Crystal record: Ba2LuWO6 (P4/mmm)

This crystal was derived from Ca2LuWO6 (C2/m) by replacing Ca by Ba, then rearranging the Lu and W atoms into a pattern of space group P4/mmm.

r2SCAN: meta-GGA DFT (VASP), gave the structure
PBEsol: plane-wave DFT (VASP), relaxed for itself
MACE-MPA-0: machine-learned potential, relaxed for itself
MVS: meta-GGA DFT (VASP), at the r2SCAN geometry

Computing times, on virtual CPUs of a shared AMD EPYC server
Method | k-points | One run
r2SCAN (VASP) | 8×8×4 | not given
r2SCAN (GPAW) | 8×8×4 | 8.4 min on 8 CPUs
PBEsol (VASP) | 8×8×4 | not given
MVS (VASP) | 8×8×4 | not given
LAK (VASP) | 8×8×4 | not given
MACE-MPA-0 | n/a | under 1 s on 1 CPU
One run is the wall time to compute the 10-atom cell from scratch, at fixed geometry with those k-points, plus any analysis of its bands, orbitals and charges, which differs between methods.

MVS is the meta-GGA “made very simple”, a forerunner of SCAN. The density of states is a broadened average over interpolated bands, and can be 20% or more from the value at the Fermi level itself.

The crystal is tetragonal (P4/mmm). Its primitive cell in fractional coordinates:
a, b, c = 4.21, 4.21, 8.276 Å; α, β, γ = 90°, 90°, 90°
O 0 0 0.2864
O 0 0 0.7396
O 0.5 0 0.513
O 0.5 0 0.013
O 0 0.5 0.513
O 0 0.5 0.013
Ba 0.5 0.5 0.2534
Ba 0.5 0.5 0.7726
Lu 0 0 0.013
W 0 0 0.513

Property | r2SCAN | PBEsol | MACE-MPA-0 | MVS
Formation energy (eV/atom) | −3.059 | −2.885 | n/a | n/a
Volume per atom (Å³) | 14.67 | 14.33 | 15.17 | n/a
Bulk modulus (GPa) | n/a | 151 | 128 | n/a
Density of states at E_F (states/eV per atom) | 0.25 | 0.28 | n/a | 0.12
Shear modulus (GPa) | n/a | 87 | 71 | n/a
Debye temperature from elasticity (K) | n/a | 436 | 399 | n/a

It has no band gap in r2SCAN, and the states at the Fermi level are mainly W d. The hybrid HSE06 in the program VASP has no result, as it failed a test of convergence.

At 0 K, MACE-MPA-0 finds it unstable, with imaginary vibration in a supercell of 40 atoms (down to 89i cm⁻¹).